Relaxed structures: Rb2KTlI4

In Rb2KTlI4, every I atom was replaced by Cl or Br. Each began in the structure of Rb2KTlI4, and the atoms and the lattice relaxed within its symmetry.

Rb2KTlI4 (P2/m), relaxed in LDA (GPAW):
{"group": "P2/m", "cell": {"a": 8.509, "b": 4.902, "c": 8.512, "beta": 109.36}, "sites": [["I", "2m", 0.2637, 0, 0.7536], ["I", "2n", 0.2638, 0.5, 0.2552], ["K", "1e", 0.5, 0.5, 0], ["Rb", "1a", 0, 0, 0], ["Rb", "1f", 0, 0.5, 0.5], ["Tl", "1g", 0.5, 0, 0.5]]}

Rb2KTlI4 (P2/m), relaxed in N12 (VASP):
{"group": "P2/m", "cell": {"a": 8.879, "b": 5.131, "c": 8.886, "beta": 109.46}, "sites": [["I", "2m", 0.2619, 0, 0.7527], ["I", "2n", 0.2625, 0.5, 0.2542], ["K", "1e", 0.5, 0.5, 0], ["Rb", "1a", 0, 0, 0], ["Rb", "1f", 0, 0.5, 0.5], ["Tl", "1g", 0.5, 0, 0.5]]}

Rb2KTlI4 (P2/m), relaxed in r2SCAN+SOC (our DFT code):
{"group": "P2/m", "cell": {"a": 8.855, "b": 5.111, "c": 8.862, "beta": 109.42}, "sites": [["I", "2m", 0.2623, 0, 0.7536], ["I", "2n", 0.2623, 0.5, 0.2543], ["K", "1e", 0.5, 0.5, 0], ["Rb", "1a", 0, 0, 0], ["Rb", "1f", 0, 0.5, 0.5], ["Tl", "1g", 0.5, 0, 0.5]]}

Rb2KTlCl4 (P2/m), relaxed in PBEsol (our DFT code):
{"group": "P2/m", "cell": {"a": 7.846, "b": 4.538, "c": 7.865, "beta": 109.44}, "sites": [["Cl", "2m", 0.2605, 0, 0.756], ["Cl", "2n", 0.2581, 0.5, 0.2496], ["K", "1e", 0.5, 0.5, 0], ["Rb", "1a", 0, 0, 0], ["Rb", "1f", 0, 0.5, 0.5], ["Tl", "1g", 0.5, 0, 0.5]]}

Rb2KTlCl4 (P2/m), relaxed in LDA (GPAW):
{"group": "P2/m", "cell": {"a": 7.638, "b": 4.419, "c": 7.668, "beta": 109.43}, "sites": [["Cl", "2m", 0.2618, 0, 0.7574], ["Cl", "2n", 0.2588, 0.5, 0.2488], ["K", "1e", 0.5, 0.5, 0], ["Rb", "1a", 0, 0, 0], ["Rb", "1f", 0, 0.5, 0.5], ["Tl", "1g", 0.5, 0, 0.5]]}

Rb2KTlCl4 (P2/m), relaxed in N12 (VASP):
{"group": "P2/m", "cell": {"a": 7.946, "b": 4.586, "c": 7.961, "beta": 109.42}, "sites": [["Cl", "2m", 0.2609, 0, 0.7578], ["Cl", "2n", 0.2561, 0.5, 0.2495], ["K", "1e", 0.5, 0.5, 0], ["Rb", "1a", 0, 0, 0], ["Rb", "1f", 0, 0.5, 0.5], ["Tl", "1g", 0.5, 0, 0.5]]}

Rb2KTlCl4 (P2/m), relaxed in r2SCAN+SOC (our DFT code):
{"group": "P2/m", "cell": {"a": 7.926, "b": 4.587, "c": 7.96, "beta": 109.43}, "sites": [["Cl", "2m", 0.2608, 0, 0.7572], ["Cl", "2n", 0.2578, 0.5, 0.2484], ["K", "1e", 0.5, 0.5, 0], ["Rb", "1a", 0, 0, 0], ["Rb", "1f", 0, 0.5, 0.5], ["Tl", "1g", 0.5, 0, 0.5]]}

Rb2KTlBr4 (P2/m), relaxed in LDA (GPAW):
{"group": "P2/m", "cell": {"a": 7.989, "b": 4.617, "c": 8.011, "beta": 109.41}, "sites": [["Br", "2m", 0.2624, 0, 0.7558], ["Br", "2n", 0.2606, 0.5, 0.2513], ["K", "1e", 0.5, 0.5, 0], ["Rb", "1a", 0, 0, 0], ["Rb", "1f", 0, 0.5, 0.5], ["Tl", "1g", 0.5, 0, 0.5]]}

Rb2KTlBr4 (P2/m), relaxed in N12 (VASP):
{"group": "P2/m", "cell": {"a": 8.319, "b": 4.806, "c": 8.329, "beta": 109.43}, "sites": [["Br", "2m", 0.2604, 0, 0.755], ["Br", "2n", 0.259, 0.5, 0.2509], ["K", "1e", 0.5, 0.5, 0], ["Rb", "1a", 0, 0, 0], ["Rb", "1f", 0, 0.5, 0.5], ["Tl", "1g", 0.5, 0, 0.5]]}

Rb2KTlBr4 (P2/m), relaxed in r2SCAN+SOC (our DFT code):
{"group": "P2/m", "cell": {"a": 8.292, "b": 4.795, "c": 8.318, "beta": 109.44}, "sites": [["Br", "2m", 0.2613, 0, 0.7558], ["Br", "2n", 0.2595, 0.5, 0.2507], ["K", "1e", 0.5, 0.5, 0], ["Rb", "1a", 0, 0, 0], ["Rb", "1f", 0, 0.5, 0.5], ["Tl", "1g", 0.5, 0, 0.5]]}

Rb2KTlBr4 (P2/m), held on the lattice of Rb2KTlI4, relaxed in HSE06 (our DFT code):
{"group": "P2/m", "cell": {"a": 8.923, "b": 5.151, "c": 8.927, "beta": 109.43}, "sites": [["Br", "2m", 0.259, 0, 0.753], ["Br", "2n", 0.2584, 0.5, 0.2522], ["K", "1e", 0.5, 0.5, 0], ["Rb", "1a", 0, 0, 0], ["Rb", "1f", 0, 0.5, 0.5], ["Tl", "1g", 0.5, 0, 0.5]]}

Rb2KTlBr4 (P2/m), held on the lattice of Rb2KTlI4, relaxed in PBEsol (our DFT code):
{"group": "P2/m", "cell": {"a": 8.719, "b": 5.031, "c": 8.722, "beta": 109.42}, "sites": [["Br", "2m", 0.2609, 0, 0.7513], ["Br", "2n", 0.2615, 0.5, 0.2554], ["K", "1e", 0.5, 0.5, 0], ["Rb", "1a", 0, 0, 0], ["Rb", "1f", 0, 0.5, 0.5], ["Tl", "1g", 0.5, 0, 0.5]]}

Rb2KTlBr4 (P2/m), held on the lattice of Rb2KTlI4, relaxed in r2SCAN (our DFT code):
{"group": "P2/m", "cell": {"a": 8.862, "b": 5.114, "c": 8.869, "beta": 109.42}, "sites": [["Br", "2m", 0.2602, 0, 0.753], ["Br", "2n", 0.2599, 0.5, 0.2532], ["K", "1e", 0.5, 0.5, 0], ["Rb", "1a", 0, 0, 0], ["Rb", "1f", 0, 0.5, 0.5], ["Tl", "1g", 0.5, 0, 0.5]]}

Rb2KTlBr4 (P2/m), held on the lattice of Rb2KTlI4, relaxed in LDA (GPAW):
{"group": "P2/m", "cell": {"a": 8.509, "b": 4.902, "c": 8.512, "beta": 109.36}, "sites": [["Br", "2m", 0.2619, 0, 0.7521], ["Br", "2n", 0.2621, 0.5, 0.2552], ["K", "1e", 0.5, 0.5, 0], ["Rb", "1a", 0, 0, 0], ["Rb", "1f", 0, 0.5, 0.5], ["Tl", "1g", 0.5, 0, 0.5]]}

Rb2KTlBr4 (P2/m), held on the lattice of Rb2KTlI4, relaxed in N12 (VASP):
{"group": "P2/m", "cell": {"a": 8.879, "b": 5.131, "c": 8.886, "beta": 109.46}, "sites": [["Br", "2m", 0.2599, 0, 0.7533], ["Br", "2n", 0.2595, 0.5, 0.2544], ["K", "1e", 0.5, 0.5, 0], ["Rb", "1a", 0, 0, 0], ["Rb", "1f", 0, 0.5, 0.5], ["Tl", "1g", 0.5, 0, 0.5]]}

Rb2KTlBr4 (P2/m), held on the lattice of Rb2KTlI4, relaxed in r2SCAN+SOC (our DFT code):
{"group": "P2/m", "cell": {"a": 8.855, "b": 5.11, "c": 8.862, "beta": 109.42}, "sites": [["Br", "2m", 0.2605, 0, 0.7527], ["Br", "2n", 0.2603, 0.5, 0.2536], ["K", "1e", 0.5, 0.5, 0], ["Rb", "1a", 0, 0, 0], ["Rb", "1f", 0, 0.5, 0.5], ["Tl", "1g", 0.5, 0, 0.5]]}
